Relaxed structures: Ni3InN

The amount of P in Ni3InN was varied, by putting it in place of one N atom in cells of 35 and 20 atoms. In each cell the atoms and the lattice relaxed.

Ni3InN (Pm-3m), relaxed in r2SCAN+rVV10:
{"group": "Pm-3m", "cell": {"a": 3.824}, "sites": [["In", "1a", 0, 0, 0], ["N", "1b", 0.5, 0.5, 0.5], ["Ni", "3c", 0, 0.5, 0.5]]}

P substituting for N in Ni3InN (Pm-3m), 14.3% P, relaxed in r2SCAN:
{"group": "R-3", "cell": {"a": 14.416, "c": 6.827}, "sites": [["In", "3a", 0, 0, 0], ["In", "18f", 0.0466, 0.233, 0.6602], ["N", "18f", 0.0516, 0.2466, 0.1505], ["Ni", "9e", 0, 0.5, 0], ["Ni", "18f", 0.0258, 0.1246, 0.296], ["Ni", "18f", 0.028, 0.624, 0.3424], ["Ni", "18f", 0.0727, 0.8497, 0.002], ["P", "3b", 0, 0, 0.5]]}

P substituting for N in Ni3InN (Pm-3m), 14.3% P, relaxed in PBEsol:
{"group": "R-3", "cell": {"a": 14.33, "c": 6.817}, "sites": [["In", "3a", 0, 0, 0], ["In", "18f", 0.0464, 0.2324, 0.6594], ["N", "18f", 0.0516, 0.2468, 0.1501], ["Ni", "9e", 0, 0.5, 0], ["Ni", "18f", 0.0256, 0.1242, 0.293], ["Ni", "18f", 0.0283, 0.6244, 0.3421], ["Ni", "18f", 0.0731, 0.8492, 0.0019], ["P", "3b", 0, 0, 0.5]]}

P substituting for N in Ni3InN (Pm-3m), 14.3% P, relaxed in r2SCAN+rVV10:
{"group": "R-3", "cell": {"a": 14.369, "c": 6.802}, "sites": [["In", "3a", 0, 0, 0], ["In", "18f", 0.0466, 0.2331, 0.6602], ["N", "18f", 0.0517, 0.2466, 0.1505], ["Ni", "9e", 0, 0.5, 0], ["Ni", "18f", 0.0257, 0.1246, 0.2964], ["Ni", "18f", 0.028, 0.6241, 0.3425], ["Ni", "18f", 0.0726, 0.8498, 0.0018], ["P", "3b", 0, 0, 0.5]]}

P substituting for N in Ni3InN (Pm-3m), 25% P, relaxed in r2SCAN:
{"group": "Fmm2", "cell": {"a": 10.865, "b": 11.137, "c": 7.95}, "sites": [["In", "8c", 0, 0.2385, 0.2363], ["In", "8d", 0.2439, 0, 0.2518], ["N", "4a", 0, 0, 0.5316], ["N", "8b", 0.25, 0.25, 0.4874], ["Ni", "4a", 0, 0, 0.3048], ["Ni", "4a", 0, 0, 0.7604], ["Ni", "8b", 0.25, 0.25, 0.2317], ["Ni", "16e", 0.1222, 0.1458, 0.9671], ["Ni", "16e", 0.1318, 0.1199, 0.5132], ["P", "4a", 0, 0, 0.0396]]}

P substituting for N in Ni3InN (Pm-3m), 25% P, relaxed in PBEsol:
{"group": "Fmm2", "cell": {"a": 10.806, "b": 11.081, "c": 7.924}, "sites": [["In", "8c", 0, 0.2374, 0.235], ["In", "8d", 0.2429, 0, 0.2514], ["N", "4a", 0, 0, 0.5338], ["N", "8b", 0.25, 0.25, 0.4869], ["Ni", "4a", 0, 0, 0.3075], ["Ni", "4a", 0, 0, 0.762], ["Ni", "8b", 0.25, 0.25, 0.2309], ["Ni", "16e", 0.1222, 0.1457, 0.965], ["Ni", "16e", 0.1323, 0.1196, 0.5144], ["P", "4a", 0, 0, 0.0421]]}

P substituting for N in Ni3InN (Pm-3m), 25% P, relaxed in r2SCAN+rVV10:
{"group": "Fmm2", "cell": {"a": 10.823, "b": 11.091, "c": 7.929}, "sites": [["In", "8c", 0, 0.238, 0.2359], ["In", "8d", 0.2436, 0, 0.2516], ["N", "4a", 0, 0, 0.5326], ["N", "8b", 0.25, 0.25, 0.487], ["Ni", "4a", 0, 0, 0.3057], ["Ni", "4a", 0, 0, 0.7613], ["Ni", "8b", 0.25, 0.25, 0.2317], ["Ni", "16e", 0.1219, 0.1457, 0.9662], ["Ni", "16e", 0.1318, 0.12, 0.5135], ["P", "4a", 0, 0, 0.0409]]}

P substituting for N in Ni3InN (Pm-3m), 25% P, relaxed in HSE06:
{"group": "Fmm2", "cell": {"a": 10.959, "b": 11.133, "c": 7.851}, "sites": [["In", "8c", 0, 0.2458, 0.2447], ["In", "8d", 0.2471, 0, 0.2477], ["N", "4a", 0, 0, 0.5141], ["N", "8b", 0.25, 0.25, 0.4938], ["Ni", "4a", 0, 0, 0.2837], ["Ni", "4a", 0, 0, 0.7453], ["Ni", "8b", 0.25, 0.25, 0.2411], ["Ni", "16e", 0.127, 0.1234, 0.5044], ["Ni", "16e", 0.1283, 0.1397, 0.9847], ["P", "4a", 0, 0, 0.018]]}
